Relaxed structures: AuPS4

In AuPS4, one Au atom in 4 was replaced by Si, Cd or Hg. All runs used one cell of 24 atoms, in which the atoms and the lattice relaxed.

AuPS4 (I-4), relaxed in r2SCAN (our DFT code):
{"group": "I-4", "cell": {"a": 6.544, "c": 6.455}, "sites": [["Au", "2a", 0, 0, 0], ["P", "2d", 0, 0.5, 0.75], ["S", "8g", 0.181, 0.3096, 0.9245]]}

AuPS4 (I-4), relaxed in r2SCAN+SOC (our DFT code):
{"group": "I-4", "cell": {"a": 6.569, "c": 6.371}, "sites": [["Au", "2a", 0, 0, 0], ["P", "2d", 0, 0.5, 0.75], ["S", "8g", 0.1784, 0.3095, 0.9285]]}

Si substituting for Au in AuPS4 (I-4), 1 in 4, relaxed in r2SCAN (our DFT code):
{"group": "I-4", "cell": {"a": 8.727, "c": 14.679}, "sites": [["Au", "2b", 0, 0, 0.5], ["Au", "2c", 0, 0.5, 0.25], ["Au", "2d", 0, 0.5, 0.75], ["P", "8g", 0.2373, 0.2484, 0.8721], ["S", "8g", 0.0262, 0.7835, 0.0685], ["S", "8g", 0.0499, 0.2402, 0.7882], ["S", "8g", 0.054, 0.248, 0.3113], ["S", "8g", 0.0732, 0.7358, 0.5396], ["Si", "2a", 0, 0, 0]]}

Si substituting for Au in AuPS4 (I-4), 1 in 4, relaxed in PBE (our DFT code):
{"group": "I-4", "cell": {"a": 8.843, "c": 14.813}, "sites": [["Au", "2b", 0, 0, 0.5], ["Au", "2c", 0, 0.5, 0.25], ["Au", "2d", 0, 0.5, 0.75], ["P", "8g", 0.2369, 0.247, 0.8723], ["S", "8g", 0.025, 0.7859, 0.0697], ["S", "8g", 0.0501, 0.2418, 0.7886], ["S", "8g", 0.0557, 0.2504, 0.3116], ["S", "8g", 0.078, 0.7383, 0.5378], ["Si", "2a", 0, 0, 0]]}

Cd substituting for Au in AuPS4 (I-4), 1 in 4, relaxed in r2SCAN (our DFT code):
{"group": "I-4", "cell": {"a": 9.099, "c": 13.723}, "sites": [["Au", "2b", 0, 0, 0.5], ["Au", "2c", 0, 0.5, 0.25], ["Au", "2d", 0, 0.5, 0.75], ["Cd", "2a", 0, 0, 0], ["P", "8g", 0.2413, 0.251, 0.3717], ["S", "8g", 0.0586, 0.7376, 0.0545], ["S", "8g", 0.061, 0.2538, 0.7968], ["S", "8g", 0.0621, 0.2459, 0.2804], ["S", "8g", 0.0638, 0.7538, 0.5438]]}

Cd substituting for Au in AuPS4 (I-4), 1 in 4, relaxed in PBE (our DFT code):
{"group": "I-4", "cell": {"a": 9.165, "c": 14.106}, "sites": [["Au", "2b", 0, 0, 0.5], ["Au", "2c", 0, 0.5, 0.25], ["Au", "2d", 0, 0.5, 0.75], ["Cd", "2a", 0, 0, 0], ["P", "8g", 0.2419, 0.2516, 0.3706], ["S", "8g", 0.0562, 0.74, 0.0587], ["S", "8g", 0.0599, 0.2549, 0.7983], ["S", "8g", 0.0631, 0.2468, 0.2806], ["S", "8g", 0.0649, 0.755, 0.5462]]}

Hg substituting for Au in AuPS4 (I-4), 1 in 4, relaxed in r2SCAN (our DFT code) (doubtful):
{"group": "I-4", "cell": {"a": 9.085, "c": 13.8}, "sites": [["Au", "2b", 0, 0, 0.5], ["Au", "2c", 0, 0.5, 0.25], ["Au", "2d", 0, 0.5, 0.75], ["Hg", "2a", 0, 0, 0], ["P", "8g", 0.2418, 0.2502, 0.3714], ["S", "8g", 0.0578, 0.7369, 0.0557], ["S", "8g", 0.06, 0.2456, 0.2827], ["S", "8g", 0.0613, 0.2533, 0.796], ["S", "8g", 0.0635, 0.7529, 0.544]]}

Hg substituting for Au in AuPS4 (I-4), 1 in 4, relaxed in PBE (our DFT code):
{"group": "I-4", "cell": {"a": 9.163, "c": 14.149}, "sites": [["Au", "2b", 0, 0, 0.5], ["Au", "2c", 0, 0.5, 0.25], ["Au", "2d", 0, 0.5, 0.75], ["Hg", "2a", 0, 0, 0], ["P", "8g", 0.2418, 0.2505, 0.3703], ["S", "8g", 0.0566, 0.7387, 0.0593], ["S", "8g", 0.0609, 0.2547, 0.7973], ["S", "8g", 0.061, 0.2465, 0.2822], ["S", "8g", 0.0644, 0.7545, 0.5465]]}

Hg substituting for Au in AuPS4 (I-4), 1 in 4, relaxed in PBE+D3 (VASP):
{"group": "I-4", "cell": {"a": 9.049, "c": 13.669}, "sites": [["Au", "2b", 0, 0, 0.5], ["Au", "2c", 0, 0.5, 0.25], ["Au", "2d", 0, 0.5, 0.75], ["Hg", "2a", 0, 0, 0], ["P", "8g", 0.2421, 0.2499, 0.3718], ["S", "8g", 0.0574, 0.7327, 0.0536], ["S", "8g", 0.0588, 0.2508, 0.7966], ["S", "8g", 0.0604, 0.243, 0.2807], ["S", "8g", 0.0612, 0.7503, 0.5434]]}

Hg substituting for Au in AuPS4 (I-4), 1 in 4, relaxed in r2SCAN+SOC (our DFT code):
{"group": "I-4", "cell": {"a": 9.007, "c": 14.001}, "sites": [["Au", "2b", 0, 0, 0.5], ["Au", "2c", 0, 0.5, 0.25], ["Au", "2d", 0, 0.5, 0.75], ["Hg", "2a", 0, 0, 0], ["P", "8g", 0.2426, 0.2506, 0.3717], ["S", "8g", 0.0543, 0.7374, 0.0576], ["S", "8g", 0.0568, 0.2445, 0.2866], ["S", "8g", 0.0602, 0.2517, 0.7961], ["S", "8g", 0.0631, 0.7511, 0.5443]]}
